Relaxed structures: GeSi2N4

In GeSi2N4, one Ge atom in 4 (4-fold site) was replaced by Al or Sb. All runs used one cell of 28 atoms, in which the atoms and the lattice relaxed.

Al substituting for Ge (4-fold site) in GeSi2N4 (R3m), 1 in 4, relaxed in LDA (VASP):
28
Lattice="-2.7757 4.8077 0 2.7757 4.8077 0 2.7757 1.6026 -9.1286" pbc="T T T"
Al 0 6.41 -9.113
Ge 2.776 4.808 -8.575
Si 2.776 8.013 -7.974
N 1.445 4.039 -7.337
N 2.776 6.345 -7.337
N 1.331 8.847 -7.337
N 0 6.41 -7.246
Si 2.776 3.19 -6.283
Si 1.375 5.616 -6.283
Si 4.177 5.616 -6.283
N 1.484 2.348 -5.228
N 2.776 4.808 -5.226
N 0 4.919 -5.228
N 1.291 7.156 -5.228
Ge 2.776 8.013 -4.577
Ge 0 6.41 -3.991
Si 2.776 4.808 -3.409
N -1.328 5.643 -2.773
N 1.328 5.643 -2.773
N 0 7.944 -2.773
N 0 3.205 -2.734
Si 1.371 2.413 -1.703
Si 0 4.788 -1.703
Si 1.404 7.221 -1.703
N 0 1.718 -0.684
N -1.288 3.949 -0.684
N 1.288 3.949 -0.684
N 0 6.41 -0.654

Sb substituting for Ge (4-fold site) in GeSi2N4 (R3m), 1 in 4, relaxed in LDA (VASP):
28
Lattice="-2.7985 4.8472 0 2.7985 4.8472 0 2.7985 1.6157 -9.3127" pbc="T T T"
Sb 0 6.463 -9.27
Ge 2.799 4.847 -8.737
Si 2.799 8.079 -8.128
N 1.462 4.075 -7.487
N 2.799 6.391 -7.487
N 1.337 8.923 -7.487
N 0 6.463 -7.202
Si 2.799 3.235 -6.351
Si 1.403 5.653 -6.351
Si 4.195 5.653 -6.351
N 1.488 2.372 -5.314
N 2.799 4.847 -5.322
N 0 4.95 -5.314
N 1.31 7.219 -5.314
Ge 0 3.231 -4.655
Ge 0 6.463 -4.086
Si 2.799 4.847 -3.473
N 0 3.231 -2.801
N -1.341 5.689 -2.843
N 1.341 5.689 -2.843
N 0 8.011 -2.843
Si 1.392 2.428 -1.798
Si 0 4.839 -1.798
Si 1.406 7.275 -1.798
N 0 1.812 -0.768
N -1.23 3.941 -0.768
N 1.229 3.941 -0.768
N 0 6.463 -0.697
